Relaxed structures: C12H16CdN2S8

Biaxial strain was applied to C12H16CdN2S8 in the (010) plane. Positive strain is tensile. The atoms and the rest of the lattice relaxed, so that the only stress is the imposed one.

C12H16CdN2S8 (C2/m), unstable to distortion according to a learned potential, relaxed in r2SCAN+rVV10:
{"group": "C2/m", "cell": {"a": 16.679, "b": 7.817, "c": 9.363, "beta": 120.44}, "sites": [["C", "4i", 0.1651, 0.5, 0.5244], ["C", "4i", 0.1711, 0, 0.3657], ["C", "4i", 0.1827, 0.5, 0.6857], ["C", "4i", 0.226, 0.5, 0.3252], ["C", "4i", 0.2263, 0, 0.1846], ["C", "4i", 0.2395, 0.5, 0.4954], ["Cd", "2a", 0, 0, 0], ["H", "4i", 0.0945, 0.5, 0.4206], ["H", "4i", 0.1116, 0, 0.383], ["H", "4i", 0.1261, 0.5, 0.7109], ["H", "4i", 0.2103, 0, 0.0569], ["H", "8j", 0.0847, 0.3431, 0.9511], ["H", "8j", 0.1162, 0.1655, 0.8345], ["N", "4i", 0.1541, 0, 0.2104], ["S", "4i", 0.1147, 0.5, 0.1646], ["S", "4i", 0.1801, 0, 0.6962], ["S", "8j", 0.0372, 0.2369, 0.8154]]}

C12H16CdN2S8 (C2/m), -1.6% biaxial strain in the (010) plane, relaxed in r2SCAN+D3(BJ):
{"group": "C2/m", "cell": {"a": 16.409, "b": 8.052, "c": 9.192, "beta": 120.34}, "sites": [["C", "4i", 0.16, 0.5, 0.5218], ["C", "4i", 0.1737, 0, 0.3648], ["C", "4i", 0.1771, 0.5, 0.6856], ["C", "4i", 0.224, 0.5, 0.3215], ["C", "4i", 0.2307, 0, 0.1817], ["C", "4i", 0.236, 0.5, 0.4934], ["Cd", "2a", 0, 0, 0], ["H", "4i", 0.0887, 0.5, 0.4157], ["H", "4i", 0.1132, 0, 0.3819], ["H", "4i", 0.1194, 0.5, 0.7104], ["H", "4i", 0.215, 0, 0.052], ["H", "8j", 0.0828, 0.3375, 0.9462], ["H", "8j", 0.114, 0.1638, 0.8271], ["N", "4i", 0.1572, 0, 0.2073], ["S", "4i", 0.112, 0.5, 0.1561], ["S", "4i", 0.1793, 0, 0.6964], ["S", "8j", 0.0342, 0.2326, 0.8104]]}

C12H16CdN2S8 (C2/m), -1.6% biaxial strain in the (010) plane, relaxed in rVV10:
{"group": "C2/m", "cell": {"a": 16.384, "b": 8.062, "c": 9.261, "beta": 120.12}, "sites": [["C", "4i", 0.1586, 0.5, 0.5219], ["C", "4i", 0.174, 0, 0.3639], ["C", "4i", 0.175, 0.5, 0.6848], ["C", "4i", 0.2246, 0.5, 0.3237], ["C", "4i", 0.2327, 0, 0.1819], ["C", "4i", 0.2355, 0.5, 0.4942], ["Cd", "2a", 0, 0, 0], ["H", "4i", 0.087, 0.5, 0.4161], ["H", "4i", 0.1127, 0, 0.3802], ["H", "4i", 0.1164, 0.5, 0.7086], ["H", "4i", 0.2175, 0, 0.0528], ["H", "8j", 0.0844, 0.3381, 0.944], ["H", "8j", 0.1138, 0.1647, 0.8215], ["N", "4i", 0.1582, 0, 0.207], ["S", "4i", 0.1126, 0.5, 0.1572], ["S", "4i", 0.177, 0, 0.6926], ["S", "8j", 0.034, 0.2356, 0.807]]}

C12H16CdN2S8 (C2/m), -1.6% biaxial strain in the (010) plane, relaxed in r2SCAN+rVV10:
{"group": "C2/m", "cell": {"a": 16.42, "b": 8.007, "c": 9.209, "beta": 120.49}, "sites": [["C", "4i", 0.1599, 0.5, 0.5216], ["C", "4i", 0.1736, 0, 0.3649], ["C", "4i", 0.1773, 0.5, 0.6854], ["C", "4i", 0.2235, 0.5, 0.3215], ["C", "4i", 0.2303, 0, 0.1819], ["C", "4i", 0.2359, 0.5, 0.4933], ["Cd", "2a", 0, 0, 0], ["H", "4i", 0.0884, 0.5, 0.4155], ["H", "4i", 0.1131, 0, 0.382], ["H", "4i", 0.1196, 0.5, 0.7103], ["H", "4i", 0.2144, 0, 0.0521], ["H", "8j", 0.083, 0.3388, 0.9464], ["H", "8j", 0.1149, 0.164, 0.8286], ["N", "4i", 0.1568, 0, 0.2075], ["S", "4i", 0.1113, 0.5, 0.1563], ["S", "4i", 0.1799, 0, 0.6968], ["S", "8j", 0.0347, 0.2329, 0.8104]]}

C12H16CdN2S8 (C2/m), -0.8% biaxial strain in the (010) plane, relaxed in r2SCAN+D3(BJ):
{"group": "C2/m", "cell": {"a": 16.542, "b": 7.95, "c": 9.267, "beta": 120.34}, "sites": [["C", "4i", 0.1626, 0.5, 0.5231], ["C", "4i", 0.1725, 0, 0.3658], ["C", "4i", 0.18, 0.5, 0.6858], ["C", "4i", 0.2248, 0.5, 0.3227], ["C", "4i", 0.2284, 0, 0.1832], ["C", "4i", 0.2377, 0.5, 0.494], ["Cd", "2a", 0, 0, 0], ["H", "4i", 0.0917, 0.5, 0.4183], ["H", "4i", 0.1126, 0, 0.3833], ["H", "4i", 0.123, 0.5, 0.7111], ["H", "4i", 0.2125, 0, 0.0544], ["H", "8j", 0.0835, 0.3403, 0.9485], ["H", "8j", 0.1153, 0.1651, 0.8312], ["N", "4i", 0.1557, 0, 0.2093], ["S", "4i", 0.1132, 0.5, 0.1599], ["S", "4i", 0.1801, 0, 0.6975], ["S", "8j", 0.0358, 0.2346, 0.813]]}

C12H16CdN2S8 (C2/m), -0.8% biaxial strain in the (010) plane, relaxed in rVV10:
{"group": "C2/m", "cell": {"a": 16.517, "b": 7.957, "c": 9.336, "beta": 120.12}, "sites": [["C", "4i", 0.1613, 0.5, 0.5233], ["C", "4i", 0.1728, 0, 0.3642], ["C", "4i", 0.1777, 0.5, 0.6851], ["C", "4i", 0.2257, 0.5, 0.3255], ["C", "4i", 0.2306, 0, 0.1832], ["C", "4i", 0.2373, 0.5, 0.4953], ["Cd", "2a", 0, 0, 0], ["H", "4i", 0.0901, 0.5, 0.4186], ["H", "4i", 0.112, 0, 0.3806], ["H", "4i", 0.1197, 0.5, 0.709], ["H", "4i", 0.2153, 0, 0.055], ["H", "8j", 0.0852, 0.3405, 0.946], ["H", "8j", 0.1146, 0.1654, 0.8244], ["N", "4i", 0.1568, 0, 0.2084], ["S", "4i", 0.1142, 0.5, 0.1612], ["S", "4i", 0.1772, 0, 0.6923], ["S", "8j", 0.0353, 0.2376, 0.8092]]}

C12H16CdN2S8 (C2/m), -0.8% biaxial strain in the (010) plane, relaxed in r2SCAN+rVV10:
{"group": "C2/m", "cell": {"a": 16.554, "b": 7.905, "c": 9.284, "beta": 120.49}, "sites": [["C", "4i", 0.1626, 0.5, 0.523], ["C", "4i", 0.1724, 0, 0.3655], ["C", "4i", 0.1802, 0.5, 0.6857], ["C", "4i", 0.2245, 0.5, 0.323], ["C", "4i", 0.2281, 0, 0.1832], ["C", "4i", 0.2376, 0.5, 0.4942], ["Cd", "2a", 0, 0, 0], ["H", "4i", 0.0914, 0.5, 0.4182], ["H", "4i", 0.1124, 0, 0.3829], ["H", "4i", 0.1231, 0.5, 0.7109], ["H", "4i", 0.212, 0, 0.0543], ["H", "8j", 0.0838, 0.3413, 0.9486], ["H", "8j", 0.1158, 0.165, 0.8319], ["N", "4i", 0.1554, 0, 0.2091], ["S", "4i", 0.1126, 0.5, 0.1603], ["S", "4i", 0.1805, 0, 0.6972], ["S", "8j", 0.0361, 0.2349, 0.8128]]}

C12H16CdN2S8 (C2/m), +0.8% biaxial strain in the (010) plane, relaxed in r2SCAN+D3(BJ):
{"group": "C2/m", "cell": {"a": 16.809, "b": 7.788, "c": 9.417, "beta": 120.34}, "sites": [["C", "4i", 0.168, 0.5, 0.5254], ["C", "4i", 0.1697, 0, 0.3663], ["C", "4i", 0.1854, 0.5, 0.6857], ["C", "4i", 0.2243, 0, 0.1859], ["C", "4i", 0.2278, 0.5, 0.3264], ["C", "4i", 0.2416, 0.5, 0.4961], ["Cd", "2a", 0, 0, 0], ["H", "4i", 0.098, 0.5, 0.4226], ["H", "4i", 0.1109, 0, 0.3837], ["H", "4i", 0.1295, 0.5, 0.7112], ["H", "4i", 0.2084, 0, 0.059], ["H", "8j", 0.0854, 0.3438, 0.9533], ["H", "8j", 0.1161, 0.1665, 0.8365], ["N", "4i", 0.1529, 0, 0.2119], ["S", "4i", 0.1172, 0.5, 0.1677], ["S", "4i", 0.1795, 0, 0.6961], ["S", "8j", 0.038, 0.2384, 0.8181]]}

C12H16CdN2S8 (C2/m), +0.8% biaxial strain in the (010) plane, relaxed in rVV10:
{"group": "C2/m", "cell": {"a": 16.783, "b": 7.765, "c": 9.487, "beta": 120.12}, "sites": [["C", "4i", 0.1668, 0.5, 0.5262], ["C", "4i", 0.1698, 0, 0.3634], ["C", "4i", 0.1831, 0.5, 0.6854], ["C", "4i", 0.2266, 0, 0.1851], ["C", "4i", 0.2296, 0.5, 0.3305], ["C", "4i", 0.2416, 0.5, 0.4983], ["Cd", "2a", 0, 0, 0], ["H", "4i", 0.0967, 0.5, 0.4232], ["H", "4i", 0.11, 0, 0.3794], ["H", "4i", 0.126, 0.5, 0.7092], ["H", "4i", 0.2115, 0, 0.0589], ["H", "8j", 0.0873, 0.3445, 0.95], ["H", "8j", 0.1145, 0.1666, 0.8274], ["N", "4i", 0.154, 0, 0.2099], ["S", "4i", 0.1193, 0.5, 0.1695], ["S", "4i", 0.1754, 0, 0.6885], ["S", "8j", 0.037, 0.2423, 0.8133]]}

C12H16CdN2S8 (C2/m), +0.8% biaxial strain in the (010) plane, relaxed in r2SCAN+rVV10:
{"group": "C2/m", "cell": {"a": 16.821, "b": 7.747, "c": 9.434, "beta": 120.49}, "sites": [["C", "4i", 0.1678, 0.5, 0.5254], ["C", "4i", 0.1697, 0, 0.3659], ["C", "4i", 0.1854, 0.5, 0.6857], ["C", "4i", 0.2242, 0, 0.1858], ["C", "4i", 0.2274, 0.5, 0.3268], ["C", "4i", 0.2414, 0.5, 0.4963], ["Cd", "2a", 0, 0, 0], ["H", "4i", 0.0976, 0.5, 0.4225], ["H", "4i", 0.1108, 0, 0.3832], ["H", "4i", 0.1294, 0.5, 0.711], ["H", "4i", 0.2082, 0, 0.0589], ["H", "8j", 0.0855, 0.3446, 0.9531], ["H", "8j", 0.1163, 0.1661, 0.8368], ["N", "4i", 0.1528, 0, 0.2115], ["S", "4i", 0.1167, 0.5, 0.168], ["S", "4i", 0.1799, 0, 0.6956], ["S", "8j", 0.038, 0.2385, 0.8176]]}

C12H16CdN2S8 (C2/m), +1.6% biaxial strain in the (010) plane, relaxed in r2SCAN+D3(BJ):
{"group": "C2/m", "cell": {"a": 16.943, "b": 7.722, "c": 9.491, "beta": 120.34}, "sites": [["C", "4i", 0.1682, 0, 0.366], ["C", "4i", 0.1708, 0.5, 0.5266], ["C", "4i", 0.1881, 0.5, 0.6856], ["C", "4i", 0.2224, 0, 0.1871], ["C", "4i", 0.2299, 0.5, 0.3287], ["C", "4i", 0.2438, 0.5, 0.4973], ["Cd", "2a", 0, 0, 0], ["H", "4i", 0.1014, 0.5, 0.4246], ["H", "4i", 0.1097, 0, 0.3833], ["H", "4i", 0.1326, 0.5, 0.7108], ["H", "4i", 0.2066, 0, 0.0613], ["H", "8j", 0.0866, 0.3451, 0.956], ["H", "8j", 0.1161, 0.1671, 0.8384], ["N", "4i", 0.1515, 0, 0.2128], ["S", "4i", 0.12, 0.5, 0.1716], ["S", "4i", 0.1784, 0, 0.6943], ["S", "8j", 0.0389, 0.2403, 0.8208]]}

C12H16CdN2S8 (C2/m), +1.6% biaxial strain in the (010) plane, relaxed in rVV10:
{"group": "C2/m", "cell": {"a": 16.917, "b": 7.703, "c": 9.562, "beta": 120.12}, "sites": [["C", "4i", 0.1683, 0, 0.3634], ["C", "4i", 0.1695, 0.5, 0.5269], ["C", "4i", 0.1856, 0.5, 0.6849], ["C", "4i", 0.2248, 0, 0.1867], ["C", "4i", 0.2315, 0.5, 0.3325], ["C", "4i", 0.2437, 0.5, 0.4993], ["Cd", "2a", 0, 0, 0], ["H", "4i", 0.1, 0.5, 0.4247], ["H", "4i", 0.1089, 0, 0.3792], ["H", "4i", 0.129, 0.5, 0.7085], ["H", "4i", 0.2098, 0, 0.0615], ["H", "8j", 0.0884, 0.3455, 0.9525], ["H", "8j", 0.1146, 0.1668, 0.8296], ["N", "4i", 0.1527, 0, 0.2111], ["S", "4i", 0.1219, 0.5, 0.1731], ["S", "4i", 0.1744, 0, 0.6871], ["S", "8j", 0.0381, 0.244, 0.816]]}

C12H16CdN2S8 (C2/m), +1.6% biaxial strain in the (010) plane, relaxed in r2SCAN+rVV10:
{"group": "C2/m", "cell": {"a": 16.954, "b": 7.685, "c": 9.508, "beta": 120.49}, "sites": [["C", "4i", 0.1683, 0, 0.3657], ["C", "4i", 0.1705, 0.5, 0.5265], ["C", "4i", 0.1879, 0.5, 0.6854], ["C", "4i", 0.2223, 0, 0.1871], ["C", "4i", 0.2294, 0.5, 0.329], ["C", "4i", 0.2435, 0.5, 0.4975], ["Cd", "2a", 0, 0, 0], ["H", "4i", 0.1009, 0.5, 0.4243], ["H", "4i", 0.1098, 0, 0.3828], ["H", "4i", 0.1324, 0.5, 0.7106], ["H", "4i", 0.2064, 0, 0.0612], ["H", "8j", 0.0865, 0.3457, 0.9557], ["H", "8j", 0.1162, 0.1666, 0.8387], ["N", "4i", 0.1514, 0, 0.2125], ["S", "4i", 0.1193, 0.5, 0.1718], ["S", "4i", 0.1789, 0, 0.6939], ["S", "8j", 0.0388, 0.2403, 0.8202]]}

C12H16CdN2S8 (C2/m), +1.6% biaxial strain in the (010) plane, other dimensions held, relaxed in r2SCAN+D3(BJ):
{"group": "C2/m", "cell": {"a": 16.943, "b": 7.871, "c": 9.491, "beta": 120.34}, "sites": [["C", "4i", 0.1682, 0, 0.3669], ["C", "4i", 0.1708, 0.5, 0.5255], ["C", "4i", 0.188, 0.5, 0.6845], ["C", "4i", 0.2225, 0, 0.1881], ["C", "4i", 0.2299, 0.5, 0.3276], ["C", "4i", 0.2438, 0.5, 0.4963], ["Cd", "2a", 0, 0, 0], ["H", "4i", 0.1014, 0.5, 0.4233], ["H", "4i", 0.1097, 0, 0.384], ["H", "4i", 0.1324, 0.5, 0.7097], ["H", "4i", 0.2068, 0, 0.0623], ["H", "8j", 0.0861, 0.3423, 0.9564], ["H", "8j", 0.1158, 0.167, 0.8392], ["N", "4i", 0.1515, 0, 0.2136], ["S", "4i", 0.12, 0.5, 0.1704], ["S", "4i", 0.1782, 0, 0.6951], ["S", "8j", 0.0386, 0.2383, 0.8221]]}

C12H16CdN2S8 (C2/m), +1.6% biaxial strain in the (010) plane, other dimensions held, relaxed in rVV10:
{"group": "C2/m", "cell": {"a": 16.917, "b": 7.862, "c": 9.562, "beta": 120.12}, "sites": [["C", "4i", 0.1685, 0, 0.3649], ["C", "4i", 0.1694, 0.5, 0.5258], ["C", "4i", 0.1856, 0.5, 0.6838], ["C", "4i", 0.2248, 0, 0.1879], ["C", "4i", 0.2309, 0.5, 0.3307], ["C", "4i", 0.2435, 0.5, 0.4978], ["Cd", "2a", 0, 0, 0], ["H", "4i", 0.0998, 0.5, 0.4235], ["H", "4i", 0.1091, 0, 0.3809], ["H", "4i", 0.129, 0.5, 0.7076], ["H", "4i", 0.2097, 0, 0.0627], ["H", "8j", 0.0879, 0.3429, 0.9532], ["H", "8j", 0.115, 0.167, 0.8316], ["N", "4i", 0.1528, 0, 0.2125], ["S", "4i", 0.1211, 0.5, 0.1716], ["S", "4i", 0.1752, 0, 0.6895], ["S", "8j", 0.0382, 0.2415, 0.8178]]}

C12H16CdN2S8 (C2/m), +1.6% biaxial strain in the (010) plane, other dimensions held, relaxed in r2SCAN+rVV10:
{"group": "C2/m", "cell": {"a": 16.954, "b": 7.821, "c": 9.508, "beta": 120.49}, "sites": [["C", "4i", 0.1683, 0, 0.3668], ["C", "4i", 0.1705, 0.5, 0.5255], ["C", "4i", 0.1879, 0.5, 0.6845], ["C", "4i", 0.2223, 0, 0.1881], ["C", "4i", 0.2292, 0.5, 0.3277], ["C", "4i", 0.2434, 0.5, 0.4964], ["Cd", "2a", 0, 0, 0], ["H", "4i", 0.1009, 0.5, 0.4233], ["H", "4i", 0.1099, 0, 0.384], ["H", "4i", 0.1324, 0.5, 0.7098], ["H", "4i", 0.2064, 0, 0.0622], ["H", "8j", 0.0861, 0.3434, 0.9563], ["H", "8j", 0.1163, 0.1668, 0.8402], ["N", "4i", 0.1514, 0, 0.2136], ["S", "4i", 0.119, 0.5, 0.1706], ["S", "4i", 0.1792, 0, 0.6955], ["S", "8j", 0.0388, 0.2385, 0.8218]]}
